Relaxed structures: Pt2Si

Superlattices of Pt2Si and Pd2Si were built with (001) interfaces. Each has n planes of Pt and then n of Pd, and n was varied. Each stands free: its atoms and lattice relaxed, so the two kinds of layer share one in-plane lattice. The two pure crystals are given unstrained, in the same structure.

Pt2Si (I4/mmm), relaxed in r2SCAN (VASP):
{"group": "I4/mmm", "cell": {"a": 3.946, "c": 5.964}, "sites": [["Pt", "4d", 0, 0.5, 0.25], ["Si", "2a", 0, 0, 0]]}

Pt2Si (I4/mmm), relaxed in AM05 (Quantum ESPRESSO):
{"group": "I4/mmm", "cell": {"a": 3.924, "c": 5.923}, "sites": [["Pt", "4d", 0, 0.5, 0.25], ["Si", "2a", 0, 0, 0]]}

PdPtSi (P4/nmm), 1 + 1 superlattice, relaxed in r2SCAN (VASP):
{"group": "P4/nmm", "origin": 2, "cell": {"a": 3.95, "c": 5.934}, "sites": [["Pd", "2b", 0.25, 0.75, 0.5], ["Pt", "2a", 0.25, 0.75, 0], ["Si", "2c", 0.25, 0.25, 0.2476]]}

PdPtSi (P4/nmm), 1 + 1 superlattice, relaxed in PBEsol (VASP):
{"group": "P4/nmm", "origin": 2, "cell": {"a": 3.929, "c": 5.91}, "sites": [["Pd", "2b", 0.25, 0.75, 0.5], ["Pt", "2a", 0.25, 0.75, 0], ["Si", "2c", 0.25, 0.25, 0.249]]}

PdPtSi (P4/nmm), 1 + 1 superlattice, relaxed in AM05 (Quantum ESPRESSO):
{"group": "P4/nmm", "origin": 2, "cell": {"a": 3.925, "c": 5.895}, "sites": [["Pd", "2b", 0.25, 0.75, 0.5], ["Pt", "2a", 0.25, 0.75, 0], ["Si", "2c", 0.25, 0.25, 0.2487]]}

PdPtSi (P4/nmm), 1 + 1 superlattice, relaxed in WC (SIESTA):
{"group": "P4/nmm", "origin": 2, "cell": {"a": 3.936, "c": 5.956}, "sites": [["Pd", "2b", 0.25, 0.75, 0.5], ["Pt", "2a", 0.25, 0.75, 0], ["Si", "2c", 0.25, 0.25, 0.2494]]}

PdPtSi (P4/mmm), 2 + 2 superlattice, relaxed in PBEsol (VASP):
{"group": "P4/mmm", "cell": {"a": 3.931, "c": 11.802}, "sites": [["Pd", "4i", 0, 0.5, 0.3764], ["Pt", "4i", 0, 0.5, 0.1264], ["Si", "1c", 0.5, 0.5, 0], ["Si", "1d", 0.5, 0.5, 0.5], ["Si", "2g", 0, 0, 0.2503]]}

PdPtSi (P4/mmm), 2 + 2 superlattice, relaxed in WC (SIESTA):
{"group": "P4/mmm", "cell": {"a": 3.937, "c": 11.897}, "sites": [["Pd", "4i", 0, 0.5, 0.3766], ["Pt", "4i", 0, 0.5, 0.1266], ["Si", "1c", 0.5, 0.5, 0], ["Si", "1d", 0.5, 0.5, 0.5], ["Si", "2g", 0, 0, 0.2506]]}

Pd2Si (Fm-3m), relaxed in r2SCAN (VASP):
{"group": "Fm-3m", "cell": {"a": 5.691}, "sites": [["Pd", "8c", 0.25, 0.25, 0.25], ["Si", "4a", 0, 0, 0]]}

Pd2Si (Fm-3m), relaxed in AM05 (Quantum ESPRESSO):
{"group": "Fm-3m", "cell": {"a": 5.653}, "sites": [["Pd", "8c", 0.25, 0.25, 0.25], ["Si", "4a", 0, 0, 0]]}

Pd2Si (Fm-3m), relaxed in WC (SIESTA):
{"group": "Fm-3m", "cell": {"a": 5.672}, "sites": [["Pd", "8c", 0.25, 0.25, 0.25], ["Si", "4a", 0, 0, 0]]}
